Relaxed structures: FeAuNi

In FeAuNi, every Fe atom was replaced by Mn or Co. Each began in the structure of FeAuNi, and the atoms and the lattice relaxed within its symmetry.

FeAuNi (I4mm), spin-polarized, relaxed in r2SCAN (our DFT code):
{"group": "I4mm", "cell": {"a": 2.719, "c": 10.957}, "sites": [["Au", "2a", 0, 0, 0.3262], ["Fe", "2a", 0, 0, 0.0083], ["Ni", "2a", 0, 0, 0.6494]]}

FeAuNi (I4mm), spin-polarized, relaxed in PBEsol (our DFT code):
{"group": "I4mm", "cell": {"a": 2.698, "c": 10.741}, "sites": [["Au", "2a", 0, 0, 0.327], ["Fe", "2a", 0, 0, 0.0083], ["Ni", "2a", 0, 0, 0.6486]]}

FeAuNi (I4mm), spin-polarized, relaxed in BLYP (VASP):
{"group": "I4mm", "cell": {"a": 2.821, "c": 11.022}, "sites": [["Au", "2a", 0, 0, 0.3275], ["Fe", "2a", 0, 0, 0.0111], ["Ni", "2a", 0, 0, 0.6454]]}

FeAuNi (I4mm), spin-polarized, relaxed in SCAN+rVV10 (VASP):
{"group": "I4mm", "cell": {"a": 2.672, "c": 10.965}, "sites": [["Au", "2a", 0, 0, 0.3265], ["Fe", "2a", 0, 0, 0.0071], ["Ni", "2a", 0, 0, 0.6503]]}

MnAuNi (I4mm), spin-polarized, not the ground state, relaxed in PBEsol (our DFT code):
{"group": "I4mm", "cell": {"a": 3.065, "c": 8.6}, "sites": [["Au", "2a", 0, 0, 0.3275], ["Mn", "2a", 0, 0, 0.0097], ["Ni", "2a", 0, 0, 0.6467]]}

MnAuNi (I4mm), spin-polarized, not the ground state, relaxed in BLYP (VASP):
{"group": "I4mm", "cell": {"a": 3.177, "c": 9.023}, "sites": [["Au", "2a", 0, 0, 0.3279], ["Mn", "2a", 0, 0, 0.012], ["Ni", "2a", 0, 0, 0.644]]}

MnAuNi (I4mm), spin-polarized, not the ground state, relaxed in HSE06 (our DFT code):
{"group": "I4mm", "cell": {"a": 3.166, "c": 8.836}, "sites": [["Au", "2a", 0, 0, 0.3259], ["Mn", "2a", 0, 0, 0.0062], ["Ni", "2a", 0, 0, 0.6519]]}

CoAuNi (I4mm), spin-polarized, relaxed in PBEsol (our DFT code):
{"group": "I4mm", "cell": {"a": 2.681, "c": 10.646}, "sites": [["Au", "2a", 0, 0, 0.3278], ["Co", "2a", 0, 0, 0.0096], ["Ni", "2a", 0, 0, 0.6465]]}

CoAuNi (I4mm), spin-polarized, relaxed in BLYP (VASP):
{"group": "I4mm", "cell": {"a": 2.777, "c": 11.108}, "sites": [["Au", "2a", 0, 0, 0.3279], ["Co", "2a", 0, 0, 0.0118], ["Ni", "2a", 0, 0, 0.6441]]}

CoAuNi (I4mm), spin-polarized, relaxed in SCAN+rVV10 (VASP):
{"group": "I4mm", "cell": {"a": 2.662, "c": 10.723}, "sites": [["Au", "2a", 0, 0, 0.3277], ["Co", "2a", 0, 0, 0.0089], ["Ni", "2a", 0, 0, 0.6474]]}
